Relaxed structures: BaMgTe2O7

In BaMgTe2O7, one O atom in 28 (site 1 of 5) was replaced by As or Se. All runs used one cell of 44 atoms, in which the atoms and the lattice relaxed.

BaMgTe2O7 (Ama2), relaxed in HSE06:
{"group": "Ama2", "cell": {"a": 5.558, "b": 15.41, "c": 7.304}, "sites": [["Ba", "4b", 0.25, 0.2107, 0.9995], ["Mg", "4b", 0.25, 0.1156, 0.4849], ["O", "4a", 0, 0, 0.1283], ["O", "4b", 0.25, 0.3663, 0.4975], ["O", "4b", 0.25, 0.4845, 0.9645], ["O", "8c", 0.0054, 0.1431, 0.6884], ["O", "8c", 0.0065, 0.3457, 0.8078], ["Te", "4b", 0.25, 0.4228, 0.7382], ["Te", "4b", 0.25, 0.4262, 0.2555]]}

BaMgTe2O7 (Ama2), relaxed in PBEsol:
{"group": "Ama2", "cell": {"a": 5.578, "b": 15.193, "c": 7.307}, "sites": [["Ba", "4b", 0.25, 0.2086, 0.9996], ["Mg", "4b", 0.25, 0.1182, 0.4863], ["O", "4a", 0, 0, 0.122], ["O", "4b", 0.25, 0.362, 0.4971], ["O", "4b", 0.25, 0.4853, 0.9667], ["O", "8c", 0.005, 0.3425, 0.8091], ["O", "8c", 0.0074, 0.1446, 0.6892], ["Te", "4b", 0.25, 0.4211, 0.738], ["Te", "4b", 0.25, 0.4269, 0.2546]]}

As substituting for O (site 1 of 5) in BaMgTe2O7 (Ama2), 1 in 28, spin-polarized, relaxed in HSE06:
44
Lattice="-0.0808 -7.8889 -3.6599 -5.6478 -0.0608 -7.3166 5.6238 0.0491 -7.2984" pbc="T T T"
O -0.034 -5.644 -15.935
Mg -1.43 -6.146 -14.451
O 1.366 -7.567 -14.373
O 2.732 -5.302 -13.406
O -2.93 -5.589 -13.17
O -0.031 -5.461 -13.141
Te -1.489 -1.154 -12.83
Te 1.5 -6.506 -12.75
O -0.064 -2.215 -12.318
O 2.68 -2.372 -12.17
O 3.044 -7.561 -11.948
O -4.399 -5.893 -10.974
Ba -1.499 -4.553 -10.963
Ba 4.231 -4.509 -10.97
O 1.583 -5.563 -10.949
Mg 1.285 -1.77 -10.789
O -1.456 -0.319 -10.695
O -2.964 -2.495 -9.659
O -0.186 -2.52 -9.546
O 2.695 -2.156 -9.403
Te -4.284 -6.801 -9.198
Te 1.518 -6.546 -9.199
Te -1.623 -1.362 -9.069
Te 4.207 -1.108 -9.059
O -2.773 -5.799 -8.836
O -0.002 -5.599 -8.743
O 2.872 -5.439 -8.584
O -2.925 -0.089 -8.257
As 0.258 -0.304 -7.714
Mg -1.413 -6.121 -7.313
Ba -4.405 -3.34 -7.333
O -1.773 -2.329 -7.28
O 4.231 -1.982 -7.288
Ba 1.418 -3.448 -7.245
O 1.354 -7.612 -7.107
O -0.036 -5.531 -5.941
Te -1.595 -1.352 -5.536
Te 1.317 -6.714 -5.414
O -0.096 -2.35 -5.086
O 2.711 -2.167 -5.081
Mg 1.257 -1.754 -3.631
O -1.373 -0.275 -3.461
O -0.169 -2.446 -2.32
O 0.1 -0.109 -1.016

As substituting for O (site 1 of 5) in BaMgTe2O7 (Ama2), 1 in 28, spin-polarized, relaxed in PBEsol:
44
Lattice="-0.0628 -7.7994 -3.648 -5.6624 -0.0362 -7.3156 5.6245 0.0412 -7.2868" pbc="T T T"
O -0.038 -5.528 -15.915
Mg -1.432 -6.033 -14.452
O 1.374 -7.48 -14.386
O 2.727 -5.18 -13.401
O -2.93 -5.442 -13.184
O -0.058 -5.357 -13.121
Te -1.507 -1.117 -12.8
Te 1.493 -6.4 -12.727
O -0.059 -2.195 -12.316
O 2.673 -2.355 -12.154
O -2.954 -7.81 -11.852
O 3.107 -7.423 -11.89
O -4.399 -5.729 -10.961
Ba -1.515 -4.513 -10.957
Ba 4.228 -4.489 -10.96
O 1.565 -5.434 -10.93
Mg 1.272 -1.764 -10.789
O -1.46 -0.291 -10.711
O -2.996 -2.47 -9.633
O -0.184 -2.524 -9.543
O 2.653 -2.144 -9.378
Te -4.287 -6.713 -9.184
Te 1.503 -6.484 -9.184
Te -1.625 -1.342 -9.044
Te 4.2 -1.119 -9.035
O -2.745 -5.716 -8.841
O -0.01 -5.494 -8.719
O 2.903 -5.38 -8.599
As 0.335 -0.38 -7.696
Mg -1.422 -6.011 -7.303
Ba -4.426 -3.251 -7.325
O -1.777 -2.336 -7.266
O 4.218 -2.029 -7.269
Ba 1.435 -3.421 -7.235
O 1.38 -7.532 -7.115
O -0.053 -5.446 -5.922
Te -1.582 -1.308 -5.515
Te 1.337 -6.613 -5.396
O -0.074 -2.34 -5.092
O 2.703 -2.185 -5.058
Mg 1.255 -1.768 -3.625
O -1.369 -0.259 -3.476
O -0.185 -2.472 -2.333
O 0.148 -0.159 -0.973

As substituting for O (site 1 of 5) in BaMgTe2O7 (Ama2), 1 in 28, spin-polarized, relaxed in r2SCAN:
44
Lattice="-0.0795 -7.8309 -3.6669 -5.6618 -0.0571 -7.3354 5.6413 0.0511 -7.3198" pbc="T T T"
O -0.042 -5.594 -15.987
Mg -1.431 -6.076 -14.502
O 1.372 -7.518 -14.417
O 2.747 -5.233 -13.438
O -2.928 -5.536 -13.215
O -0.03 -5.389 -13.199
Te -1.493 -1.14 -12.863
Te 1.503 -6.439 -12.788
O -0.057 -2.202 -12.354
O 2.687 -2.356 -12.215
O 3.062 -7.486 -11.961
O -4.388 -5.812 -11.001
O 1.564 -5.484 -10.975
Ba -1.504 -4.541 -11.003
Ba 4.241 -4.497 -10.997
Mg 1.294 -1.773 -10.829
O -1.458 -0.3 -10.727
O -2.967 -2.497 -9.685
O -0.171 -2.515 -9.582
O 2.703 -2.154 -9.444
Te -4.292 -6.75 -9.22
Te 1.512 -6.498 -9.222
Te -1.619 -1.36 -9.095
Te 4.219 -1.104 -9.083
O -2.783 -5.734 -8.842
O -0.01 -5.543 -8.755
O 2.883 -5.391 -8.612
O -2.932 -0.096 -8.254
As 0.258 -0.289 -7.731
Ba -4.412 -3.287 -7.357
Mg -1.419 -6.044 -7.328
Ba 1.422 -3.408 -7.268
O -1.748 -2.345 -7.3
O 4.226 -1.998 -7.308
O 1.357 -7.579 -7.116
O -0.038 -5.477 -5.953
Te -1.587 -1.337 -5.549
Te 1.325 -6.66 -5.423
O -0.086 -2.344 -5.09
O 2.719 -2.167 -5.086
Mg 1.267 -1.771 -3.64
O -1.378 -0.252 -3.466
O -0.163 -2.442 -2.327
O 0.101 -0.111 -0.984
